Relaxed structures: Al5GaN4As2

In Al5GaN4As2, a fraction x of the As atoms was replaced by P. Every composition used one cell of 12 atoms with 2 of these sites, and the atoms and the lattice relaxed.

Al5GaN4As2 (P31m), relaxed in LDA (GPAW):
{"group": "P31m", "cell": {"a": 5.885, "c": 5.5}, "sites": [["Al", "2b", "1/3", "2/3", 0.0661], ["Al", "3c", 0, 0.7147, 0.4628], ["As", "2b", "1/3", "2/3", 0.6307], ["Ga", "1a", 0, 0, 0.9706], ["N", "1a", 0, 0, 0.6018], ["N", "3c", 0, 0.6765, 0.1218]]}

Al5GaN4As2 (P31m), relaxed in r2SCAN (VASP):
{"group": "P31m", "cell": {"a": 5.923, "c": 5.526}, "sites": [["Al", "2b", "1/3", "2/3", 0.0648], ["Al", "3c", 0, 0.7146, 0.4634], ["As", "2b", "1/3", "2/3", 0.6297], ["Ga", "1a", 0, 0, 0.971], ["N", "1a", 0, 0, 0.6005], ["N", "3c", 0, 0.6765, 0.1231]]}

Al5GaN4As2 (P31m), relaxed in PBE+D3 (CP2K):
{"group": "P31m", "cell": {"a": 5.951, "c": 5.546}, "sites": [["Al", "2b", "1/3", "2/3", 0.0676], ["Al", "3c", 0, 0.7151, 0.4626], ["As", "2b", "1/3", "2/3", 0.6296], ["Ga", "1a", 0, 0, 0.9707], ["N", "1a", 0, 0, 0.5998], ["N", "3c", 0, 0.6761, 0.1225]]}

Al5GaN4AsP (P3), relaxed in LDA (GPAW):
{"group": "P3", "cell": {"a": 5.842, "c": 5.471}, "sites": [["Al", "1b", "1/3", "2/3", 0.069], ["Al", "1c", "2/3", "1/3", 0.0534], ["Al", "3d", 0.2931, 0.2839, 0.4654], ["As", "1b", "1/3", "2/3", 0.6308], ["Ga", "1a", 0, 0, 0.9721], ["N", "1a", 0, 0, 0.6028], ["N", "3d", 0.3264, 0.3231, 0.1222], ["P", "1c", "2/3", "1/3", 0.6291]]}

Al5GaN4AsP (P3), relaxed in r2SCAN (VASP):
{"group": "P3", "cell": {"a": 5.878, "c": 5.495}, "sites": [["Al", "1b", "1/3", "2/3", 0.0678], ["Al", "1c", "2/3", "1/3", 0.052], ["Al", "3d", 0.2931, 0.284, 0.4659], ["As", "1b", "1/3", "2/3", 0.6298], ["Ga", "1a", 0, 0, 0.9728], ["N", "1a", 0, 0, 0.6018], ["N", "3d", 0.3264, 0.3229, 0.1234], ["P", "1c", "2/3", "1/3", 0.628]]}

Al5GaN4AsP (P3), relaxed in PBE+D3 (CP2K):
{"group": "P3", "cell": {"a": 5.9, "c": 5.515}, "sites": [["Al", "1b", "1/3", "2/3", 0.0708], ["Al", "1c", "2/3", "1/3", 0.0524], ["Al", "3d", 0.2933, 0.2835, 0.4655], ["As", "1b", "1/3", "2/3", 0.6298], ["Ga", "1a", 0, 0, 0.9721], ["N", "1a", 0, 0, 0.6012], ["N", "3d", 0.3272, 0.3233, 0.123], ["P", "1c", "2/3", "1/3", 0.6283]]}

Al5GaN4P2 (P31m), relaxed in LDA (GPAW):
{"group": "P31m", "cell": {"a": 5.801, "c": 5.442}, "sites": [["Al", "2b", "1/3", "2/3", 0.056], ["Al", "3c", 0, 0.7082, 0.468], ["Ga", "1a", 0, 0, 0.9738], ["N", "1a", 0, 0, 0.6037], ["N", "3c", 0, 0.6739, 0.1227], ["P", "2b", "1/3", "2/3", 0.6293]]}

Al5GaN4P2 (P31m), relaxed in r2SCAN (VASP):
{"group": "P31m", "cell": {"a": 5.834, "c": 5.466}, "sites": [["Al", "2b", "1/3", "2/3", 0.0547], ["Al", "3c", 0, 0.7081, 0.4685], ["Ga", "1a", 0, 0, 0.9745], ["N", "1a", 0, 0, 0.603], ["N", "3c", 0, 0.674, 0.1237], ["P", "2b", "1/3", "2/3", 0.6282]]}
